Relaxed structures: SrCeH6

Shear strain was applied to SrCeH6 between [0001] and [1-100]. The strain is the decrease of the right angle between them, in hundredths of a radian. Indices refer to the conventional cell of the ordered crystal (R-3m). Only the atoms relaxed in the strained cells.

SrCeH6 (R-3m), +1.12% shear strain between [0001] and [1-100], spin-polarized, relaxed in PBEsol (VASP):
{"group": "C2/m", "cell": {"a": 6.523, "b": 3.766, "c": 6.8, "beta": 108.0}, "sites": [["Ce", "2d", 0, 0.5, 0.5], ["H", "4i", 0.1159, 0.5, 0.8466], ["H", "4i", 0.1268, 0, 0.3766], ["H", "4i", 0.2251, 0, 0.6799], ["Sr", "2a", 0, 0, 0]]}

SrCeH6 (R-3m), +2.25% shear strain between [0001] and [1-100], spin-polarized, relaxed in PBEsol (VASP):
{"group": "C2/m", "cell": {"a": 6.523, "b": 3.766, "c": 6.777, "beta": 107.42}, "sites": [["Ce", "2d", 0, 0.5, 0.5], ["H", "4i", 0.1163, 0.5, 0.8465], ["H", "4i", 0.1281, 0, 0.3766], ["H", "4i", 0.2236, 0, 0.6798], ["Sr", "2a", 0, 0, 0]]}

SrCeH6 (R-3m), +3.38% shear strain between [0001] and [1-100], spin-polarized, relaxed in PBEsol (VASP):
{"group": "C2/m", "cell": {"a": 6.524, "b": 3.766, "c": 6.754, "beta": 106.83}, "sites": [["Ce", "2d", 0, 0.5, 0.5], ["H", "4i", 0.1167, 0.5, 0.8465], ["H", "4i", 0.1293, 0, 0.3765], ["H", "4i", 0.222, 0, 0.6797], ["Sr", "2a", 0, 0, 0]]}
